Hg3Se2Te (C222)

Hg3Se2Te was built from Zn3Se2Te (C222; itself made from ZnSe by substitution) by replacing Zn by Hg.

Method
Our DFT code relaxed the cell in r2SCAN, with our DFT code's soft PAW datasets, plane waves to 500 eV, Gaussian smearing of 0.02 eV. A copy was also relaxed with PBEsol (our DFT code).

Computing times, on virtual CPUs of a shared AMD EPYC server
Method | k-points | One run
r2SCAN (our DFT code) | 5×5×4 | 1.7 min on 2 CPUs
PBEsol (our DFT code) | 5×5×4 | 2.2 min on 1 CPU
LC-ωPBE (VASP) | 3×3×3 | not given
HSE06 (our DFT code) | 3×3×3 | 1.7 min on 2 CPUs
One run is the wall time to compute the 12-atom cell from scratch, at fixed geometry with those k-points, plus any analysis of its bands, orbitals and charges, which differs between methods.

For the thermal conductivity, force constants were fitted to randomly displaced supercells, with k-meshes of their own, for the phonons' Boltzmann equation with three-phonon, four-phonon and isotope scattering. The crystal is perfect, ordered and at its 0 K volume, and conduction and scattering by electrons are left out. With PBEsol, half of about 90 measured crystals came within a fifth and nine in ten within a factor of 1.7, not counting the softest and most anharmonic, for which no value is given. Heat that tunnels between modes is added, by Wigner's formula. Where a gap was too narrow for Born charges, long-range dipole forces are left out, which in tests changed a value by up to about 10%. A random alloy can conduct several times less than an ordered one, and tens of times less if its masses differ widely.

Structure
data_Hg3Se2Te
_symmetry_space_group_name_H-M 'C222'
_symmetry_Int_Tables_number 21
_cell_length_a 6.318
_cell_length_b 18.924
_cell_length_c 6.315
_cell_angle_alpha 90
_cell_angle_beta 90
_cell_angle_gamma 90
loop_
_atom_site_label
_atom_site_fract_x
_atom_site_fract_y
_atom_site_fract_z
Hg1 0.2447 0.5797 0.253
Hg2 0.25 0.25 0.2749
Se1 0 0.3368 0.5
Se2 0 0 0.5
Se3 0 0.5 0
Te1 0 0.1666 0

Stability
At 0 K, r2SCAN finds no imaginary vibration at the zone centre, though the machine-learned potential PET-OMAD-S+D3(BJ) finds a vibration that is very soft or unstable.

Properties
Property | Method and value
Formation energy (eV/atom) | r2SCAN gives −0.228, PBEsol gives −0.181
Volume per atom (Å³) | r2SCAN gives 31.46, PBEsol gives 30.65
Mean lattice thermal conductivity at 300 K (W/(m K)) | PBEsol gives 0.74
Bulk modulus (GPa) | PBEsol gives 48

It has no band gap in r2SCAN. LC-ωPBE typically makes a semiconductor's gap 4.5 eV too wide. The hybrid LC-ωPBE in the program VASP disagrees on the band gap, giving 3.74 eV.